Relaxed structures: NiS

In NiS, one Ni atom in 14 was replaced by Cu or Bi. All runs used one cell of 28 atoms, in which the atoms and the lattice relaxed.

Cu substituting for Ni in NiS (R-3m), 1 in 14, spin-polarized, relaxed in PBE (VASP):
{"group": "R-3", "cell": {"a": 8.888, "c": 16.481}, "sites": [["Cu", "3a", 0, 0, 0], ["Ni", "3b", 0, 0, 0.5], ["Ni", "18f", 0.0469, 0.2388, 0.6672], ["Ni", "18f", 0.0501, 0.2368, 0.1658], ["S", "6c", 0, 0, 0.2538], ["S", "18f", 0.0465, 0.2464, 0.9131], ["S", "18f", 0.0494, 0.2363, 0.4163]]}

Bi substituting for Ni in NiS (R-3m), 1 in 14, spin-polarized, relaxed in PBE (VASP):
{"group": "R-3", "cell": {"a": 9.283, "c": 15.991}, "sites": [["Bi", "3a", 0, 0, 0], ["Ni", "3b", 0, 0, 0.5], ["Ni", "18f", 0.0145, 0.2295, 0.6794], ["Ni", "18f", 0.0729, 0.5079, 0.8411], ["S", "6c", 0, 0, 0.2401], ["S", "18f", 0.0014, 0.7968, 0.5857], ["S", "18f", 0.0373, 0.2826, 0.9152]]}
